Hf5CAs4 (R-3m)

Hf5CAs4 was built from Hf5CN4 (R-3m; itself made from Ti5CN4 by substitution) by replacing N by As.

How was it computed?
Structure relaxed by PBEsol in the program Quantum ESPRESSO. Relaxed separately: the machine-learned potential MACE-MPA-0.

Computing times, on virtual CPUs of a shared server
Method | k-points | One run
PBEsol (Quantum ESPRESSO) | 10×10×10 | 3.5 min on 16 CPUs
SCAN (VASP) | 10×10×10 | not given
MACE-MPA-0 | n/a | under 1 s on 1 CPU
One run is the wall time to compute the 10-atom cell from scratch, at fixed geometry with those k-points, plus any analysis of its bands, orbitals and charges, which differs between methods.

The formation energy's elemental references include diamond-cubic C. The density of states is a broadened average over interpolated bands, and can be 20% or more from the value at the Fermi level itself.

Where are the atoms?
The crystal is trigonal (R-3m). Its primitive cell in JSON:
{"lattice_angstrom": [[-1.8036, 3.124, 0.0], [-3.6073, 0.0, 0.0], [1.8036, -1.0413, 15.73]], "species": ["C", "As", "As", "As", "As", "Hf", "Hf", "Hf", "Hf", "Hf"], "fractional": [[0.5, 0.5, 0.5], [0.1046, 0.1046, 0.3137], [0.7014, 0.7014, 0.1043], [0.2986, 0.2986, 0.8957], [0.8954, 0.8954, 0.6863], [0.5972, 0.5972, 0.7917], [0.0, 0.0, 0.0], [0.4028, 0.4028, 0.2083], [0.1912, 0.1912, 0.5735], [0.8088, 0.8088, 0.4265]]}

What does the calculation predict?
Formation energy (eV/atom): PBEsol gives −0.924, MACE-MPA-0 gives −0.895
Volume per atom (Å³): PBEsol gives 17.73, MACE-MPA-0 gives 18.10
Bulk modulus (GPa): MACE-MPA-0 gives 146
Density of states at E_F (states/eV per atom): PBEsol gives 0.37

It has no band gap in PBEsol, and the states at the Fermi level are mainly Hf d.

What is known of its stability?
At 0 K, MACE-MPA-0 finds a vibration that is very soft or unstable.